Relaxed structures: ZrPtSi

In ZrPtSi, every Pt atom was replaced by Ru, Rh or Ir. Each began in the structure of ZrPtSi, and the atoms and the lattice relaxed within its symmetry.

ZrPtSi (Pnma), relaxed in LDA (GPAW):
{"group": "Pnma", "cell": {"a": 6.534, "b": 3.861, "c": 7.489}, "sites": [["Pt", "4c", 0.1452, 0.25, 0.4365], ["Si", "4c", 0.2372, 0.75, 0.6226], ["Zr", "4c", 0.0254, 0.25, 0.822]]}

ZrRuSi (Pnma), relaxed in LDA (GPAW):
{"group": "Pnma", "cell": {"a": 6.424, "b": 4.028, "c": 7.177}, "sites": [["Ru", "4c", 0.1569, 0.25, 0.4355], ["Si", "4c", 0.2144, 0.75, 0.6128], ["Zr", "4c", 0.002, 0.25, 0.8091]]}

ZrRhSi (Pnma), relaxed in PBEsol (VASP):
{"group": "Pnma", "cell": {"a": 6.529, "b": 3.906, "c": 7.393}, "sites": [["Rh", "4c", 0.1472, 0.25, 0.4339], ["Si", "4c", 0.2245, 0.75, 0.6156], ["Zr", "4c", 0.0182, 0.25, 0.8144]]}

ZrRhSi (Pnma), relaxed in LDA (GPAW):
{"group": "Pnma", "cell": {"a": 6.486, "b": 3.88, "c": 7.351}, "sites": [["Rh", "4c", 0.1476, 0.25, 0.4341], ["Si", "4c", 0.2251, 0.75, 0.6161], ["Zr", "4c", 0.0186, 0.25, 0.815]]}

ZrIrSi (Pnma), relaxed in LDA (GPAW):
{"group": "Pnma", "cell": {"a": 6.476, "b": 3.915, "c": 7.322}, "sites": [["Ir", "4c", 0.1509, 0.25, 0.4352], ["Si", "4c", 0.2224, 0.75, 0.6191], ["Zr", "4c", 0.018, 0.25, 0.8184]]}
